Cubic Zr4Se3S from first principles

This crystal was derived from LuS (Fm-3m) by replacing 75% of the S by Se in an ordered pattern, then replacing Lu by Zr.

How was it computed?
PBE: plane-wave DFT, gave the structure
PET-OMat-S: machine-learned potential, relaxed for itself
r2SCAN: meta-GGA DFT, relaxed for itself

Computing times, on virtual CPUs of a shared Intel Xeon (Granite Rapids) server
Method | k-points | One run
PBE | 7×7×7 | 37 s on 1 CPU
r2SCAN | 7×7×7 | 27 s on 1 CPU
PET-OMat-S | n/a | under 1 s on 1 CPU
One run is the wall time to compute the 8-atom cell from scratch, at fixed geometry with those k-points, plus any analysis of its bands, orbitals and charges, which differs between methods.

A machine-learned potential finds that this structure, once disturbed, distorts and gains at least 214 meV per atom. The density of states is a broadened average over interpolated bands, and can be 20% or more from the value at the Fermi level itself. PBE: This metal's shear constants change too much with the k-mesh or smearing to give. The formation energy's elemental references include the S8 molecule.

What does the calculation predict?
Property | Method and value
Formation energy (eV/atom) | PBE gives −1.082, PET-OMat-S gives −1.072, r2SCAN gives −1.250
Volume per atom (Å³) | PBE gives 19.96, PET-OMat-S gives 19.85, r2SCAN gives 19.86
Bulk modulus (GPa) | PBE gives 115, r2SCAN gives 121
Density of states at E_F (states/eV per atom) | PBE gives 0.81, r2SCAN gives 0.75

It has no band gap in PBE, and the states at the Fermi level are mainly Zr d.

What is known of its stability?
At 0 K, PBE finds it unstable, with imaginary vibration at the zone centre (down to 151i cm⁻¹).

Where are the atoms?
data_Zr4Se3S
_symmetry_space_group_name_H-M 'Pm-3m'
_symmetry_Int_Tables_number 221
_cell_length_a 5.426
_cell_length_b 5.426
_cell_length_c 5.426
_cell_angle_alpha 90
_cell_angle_beta 90
_cell_angle_gamma 90
loop_
_atom_site_label
_atom_site_fract_x
_atom_site_fract_y
_atom_site_fract_z
Se1 0 0.5 0.5
S1 0 0 0
Zr1 0 0 0.5
Zr2 0.5 0.5 0.5